Gd3B2O6F3 (C2/c)

The starting structure is Materials Project mp-669375.

VASP relaxed the atoms and the lattice in PBE+U, with PBE PAW potentials (B, O, F, Gd), a 520 eV cutoff, Gaussian smearing of 0.05 eV, U = 6 eV on Gd f and 4×4×3 k-points along the computed cell's own vectors. The spins are collinear and spin–orbit coupling is left out, so no moment has an orbital part. An atom's moment is the part within a sphere round it, so the atoms' moments needn't add up to the cell's. In a test, a search of spin orders like the one below ended with antiparallel spins for three in four known antiferromagnets, and with parallel ones for seven in eight ferromagnets.

Computing times, on virtual CPUs of a shared Intel Xeon server
Method | k-points | Work | Runs | Total CPU time
PBE+U (VASP) | 4×4×3 | 1 cell of 28 atoms, relaxed | 4 | 37 h
A total includes any relaxation, mostly from another method's geometry, and further runs for band edges, spin states, other properties or references, whose cells and meshes can differ.

The PBE+U formation energy is against the pure elements, each relaxed by the same method. It includes the fitted corrections of Wang et al. (2021) that the Materials Project uses: −0.687 eV for each O and −0.462 eV for each F. In a test on known compounds, such values lay typically 0.05 eV per atom from measured enthalpies, and over 0.18 in one case of ten. It doesn't show whether the crystal is stable against other compounds.

The crystal is monoclinic (C2/c). Its 28-atom cell in fractional coordinates:
a, b, c = 7.173, 7.173, 8.327 Å; α, β, γ = 96.64°, 96.64°, 51.78°
B 0.2739 0.0857 0.5216
B 0.7261 0.9143 0.4784
B 0.0857 0.2739 0.0216
B 0.9143 0.7261 0.9784
O 0.6876 0.7937 0.9269
O 0.9604 0.745 0.143
O 0.2063 0.3124 0.5731
O 0.0797 0.6205 0.8616
O 0.255 0.0396 0.357
O 0.3795 0.9203 0.6384
O 0.6205 0.0797 0.3616
O 0.7937 0.6876 0.4269
O 0.3124 0.2063 0.0731
O 0.9203 0.3795 0.1384
O 0.745 0.9604 0.643
O 0.0396 0.255 0.857
F 0.1277 0.7669 0.4625
F 0.8723 0.2331 0.5375
F 0.7669 0.1277 0.9625
F 0.4768 0.5232 0.75
F 0.2331 0.8723 0.0375
F 0.5232 0.4768 0.25
Gd 0.7823 0.5722 0.6788
Gd 0.2177 0.4278 0.3212
Gd 0.1002 0.8998 0.75
Gd 0.8998 0.1002 0.25
Gd 0.4278 0.2177 0.8212
Gd 0.5722 0.7823 0.1788

Spin moments in μB, in the same order of atoms:
PBE+U: 0.00 0.00 0.00 0.00 −0.02 −0.02 −0.02 −0.02 −0.02 −0.02 −0.02 −0.02 −0.02 −0.02 −0.02 −0.02 −0.01 −0.01 −0.01 −0.01 −0.01 −0.01 6.84 6.84 6.84 6.84 6.84 6.84

Property | Method and value
Net spin moment of the 28-atom cell | PBE+U gives 42.00 μB
Formation energy | PBE+U gives −3.732 eV/atom
Volume | PBE+U gives 11.92 Å³ per atom

In PBE+U the state given has parallel spins, and a gap at the computed k-points. Its spins started with sizes of 7 μB on Gd. The crystal was first relaxed from a start with parallel spins, and two other patterns of signs were then tried at that geometry. The first state is the one given. The nearest other had antiparallel spins that cancel, and lay within 1 meV per atom of Gd of it, above or below. So small a difference leaves the true order open. The relaxation kept the symmetry of the atoms and their starting spins. Any distortions of under 0.02 Å were then averaged out.